Relaxed structures: CuZn

Biaxial strain was applied to CuZn in the (110) plane. Positive strain is tensile. The atoms and the rest of the lattice relaxed, so that the only stress is the imposed one.

CuZn (Pm-3m), unstable to distortion according to a learned potential, relaxed in vdW-DF-cx (SIESTA):
{"group": "Pm-3m", "cell": {"a": 2.912}, "sites": [["Cu", "1a", 0, 0, 0], ["Zn", "1b", 0.5, 0.5, 0.5]]}

CuZn (Pm-3m), -1.2% biaxial strain in the (110) plane, relaxed in r2SCAN (VASP):
{"group": "Cmmm", "cell": {"a": 4.084, "b": 4.174, "c": 2.888}, "sites": [["Cu", "2a", 0, 0, 0], ["Zn", "2c", 0, 0.5, 0.5]]}

CuZn (Pm-3m), -1.2% biaxial strain in the (110) plane, relaxed in PBEsol (GPAW):
{"group": "Cmmm", "cell": {"a": 4.071, "b": 4.162, "c": 2.878}, "sites": [["Cu", "2a", 0, 0, 0], ["Zn", "2c", 0, 0.5, 0.5]]}

CuZn (Pm-3m), -1.2% biaxial strain in the (110) plane, relaxed in PBE (VASP):
{"group": "Cmmm", "cell": {"a": 4.147, "b": 4.239, "c": 2.932}, "sites": [["Cu", "2a", 0, 0, 0], ["Zn", "2c", 0, 0.5, 0.5]]}

CuZn (Pm-3m), -1.2% biaxial strain in the (110) plane, relaxed in vdW-DF-cx (SIESTA):
{"group": "Cmmm", "cell": {"a": 4.068, "b": 4.157, "c": 2.877}, "sites": [["Cu", "2a", 0, 0, 0], ["Zn", "2c", 0, 0.5, 0.5]]}

CuZn (Pm-3m), -2.4% biaxial strain in the (110) plane, relaxed in r2SCAN (VASP):
{"group": "Cmmm", "cell": {"a": 4.035, "b": 4.206, "c": 2.853}, "sites": [["Cu", "2a", 0, 0, 0], ["Zn", "2c", 0, 0.5, 0.5]]}

CuZn (Pm-3m), -2.4% biaxial strain in the (110) plane, relaxed in PBEsol (GPAW):
{"group": "Cmmm", "cell": {"a": 4.021, "b": 4.196, "c": 2.844}, "sites": [["Cu", "2a", 0, 0, 0], ["Zn", "2c", 0, 0.5, 0.5]]}

CuZn (Pm-3m), -2.4% biaxial strain in the (110) plane, relaxed in PBE (VASP):
{"group": "Cmmm", "cell": {"a": 4.097, "b": 4.272, "c": 2.897}, "sites": [["Cu", "2a", 0, 0, 0], ["Zn", "2c", 0, 0.5, 0.5]]}

CuZn (Pm-3m), -2.4% biaxial strain in the (110) plane, relaxed in vdW-DF-cx (SIESTA):
{"group": "Cmmm", "cell": {"a": 4.019, "b": 4.187, "c": 2.842}, "sites": [["Cu", "2a", 0, 0, 0], ["Zn", "2c", 0, 0.5, 0.5]]}

CuZn (Pm-3m), -3.6% biaxial strain in the (110) plane, relaxed in r2SCAN (VASP):
{"group": "Cmmm", "cell": {"a": 3.985, "b": 4.237, "c": 2.818}, "sites": [["Cu", "2a", 0, 0, 0], ["Zn", "2c", 0, 0.5, 0.5]]}

CuZn (Pm-3m), -3.6% biaxial strain in the (110) plane, relaxed in PBEsol (GPAW):
{"group": "Cmmm", "cell": {"a": 3.972, "b": 4.229, "c": 2.809}, "sites": [["Cu", "2a", 0, 0, 0], ["Zn", "2c", 0, 0.5, 0.5]]}

CuZn (Pm-3m), -3.6% biaxial strain in the (110) plane, relaxed in PBE (VASP):
{"group": "Cmmm", "cell": {"a": 4.046, "b": 4.304, "c": 2.861}, "sites": [["Cu", "2a", 0, 0, 0], ["Zn", "2c", 0, 0.5, 0.5]]}

CuZn (Pm-3m), -3.6% biaxial strain in the (110) plane, relaxed in vdW-DF-cx (SIESTA):
{"group": "Cmmm", "cell": {"a": 3.969, "b": 4.221, "c": 2.807}, "sites": [["Cu", "2a", 0, 0, 0], ["Zn", "2c", 0, 0.5, 0.5]]}

CuZn (Pm-3m), -3.6% biaxial strain in the (110) plane, other dimensions held, relaxed in r2SCAN (VASP):
{"group": "Cmmm", "cell": {"a": 3.985, "b": 4.134, "c": 2.818}, "sites": [["Cu", "2a", 0, 0, 0], ["Zn", "2c", 0, 0.5, 0.5]]}

CuZn (Pm-3m), -3.6% biaxial strain in the (110) plane, other dimensions held, relaxed in PBEsol (GPAW):
{"group": "Cmmm", "cell": {"a": 3.972, "b": 4.12, "c": 2.809}, "sites": [["Cu", "2a", 0, 0, 0], ["Zn", "2c", 0, 0.5, 0.5]]}

CuZn (Pm-3m), -3.6% biaxial strain in the (110) plane, other dimensions held, relaxed in PBE (VASP):
{"group": "Cmmm", "cell": {"a": 4.046, "b": 4.198, "c": 2.861}, "sites": [["Cu", "2a", 0, 0, 0], ["Zn", "2c", 0, 0.5, 0.5]]}

CuZn (Pm-3m), -3.6% biaxial strain in the (110) plane, other dimensions held, relaxed in vdW-DF-cx (SIESTA):
{"group": "Cmmm", "cell": {"a": 3.969, "b": 4.118, "c": 2.807}, "sites": [["Cu", "2a", 0, 0, 0], ["Zn", "2c", 0, 0.5, 0.5]]}
